Relaxed structures: Ga4GeS8

Films of Ga4GeS8 with (110) faces were cut to different thicknesses. Each has the bulk's composition, and bare surfaces. Indices refer to the conventional cell of the ordered crystal (C2/m). The in-plane lattice was held at the bulk's, and all atoms relaxed.

Ga4GeS8 (C2/m), relaxed in PBE (GPAW) (doubtful):
{"group": "C2/m", "cell": {"a": 17.503, "b": 3.599, "c": 12.606, "beta": 129.69}, "sites": [["Ga", "4i", 0.0277, 0.5, 0.7224], ["Ga", "4i", 0.227, 0.5, 0.3644], ["Ge", "2a", 0, 0, 0], ["S", "4i", 0.0555, 0.5, 0.9331], ["S", "4i", 0.1013, 0, 0.7166], ["S", "4i", 0.1497, 0.5, 0.4636], ["S", "4i", 0.1767, 0, 0.2122]]}

The (110) surface of Ga4GeS8 (C2/m), 3.5 Å film, relaxed in PBE (GPAW) (doubtful):
13
Lattice="8.9301 0.305 0 -1.4047 9.7911 0 0 0 16.2786" pbc="T T F"
S 1.228 5.834 6.731
S 6.388 6.222 6.715
S 1.021 1.835 7.698
S 6.304 2.314 7.727
Ga -0.613 6.667 7.834
Ga 0.683 4.02 7.9
Ge 8.038 0.827 8.139
Ga 6.353 4.473 8.445
Ga 5.058 7.12 8.379
S -0.563 8.826 8.552
S 4.72 9.305 8.58
S 4.513 5.306 9.548
S -0.647 4.918 9.564

The (110) surface of Ga4GeS8 (C2/m), 7.0 Å film, relaxed in PBE (GPAW) (doubtful):
26
Lattice="8.9301 0.305 0 -1.4047 9.7911 0 0 0 19.7636" pbc="T T F"
S 7.768 2.881 6.395
S 7.257 6.744 7.017
S -0.777 9.421 7.48
Ga 0.623 1.951 7.586
Ga 7.375 4.623 7.747
S 2.638 2.909 7.771
S 2.117 6.857 8.413
Ga -0.201 6.799 8.696
S 5.533 3.673 9.058
Ga 1.965 4.566 9.118
Ge 7.178 9.793 9.453
S 4.879 9.854 9.564
S -0.27 4.664 9.712
S 5.119 6.998 10.051
S -0.031 1.808 10.2
Ge 6.601 2.174 10.31
Ga 2.883 7.096 10.645
S -0.684 7.989 10.705
Ga 5.05 4.863 11.067
S 2.732 4.805 11.35
Ga 6.404 7.344 12.016
S 2.211 8.753 11.992
Ga 4.226 9.711 12.178
S 5.625 2.241 12.283
S 6.522 5.223 12.746
S 6.011 9.086 13.368
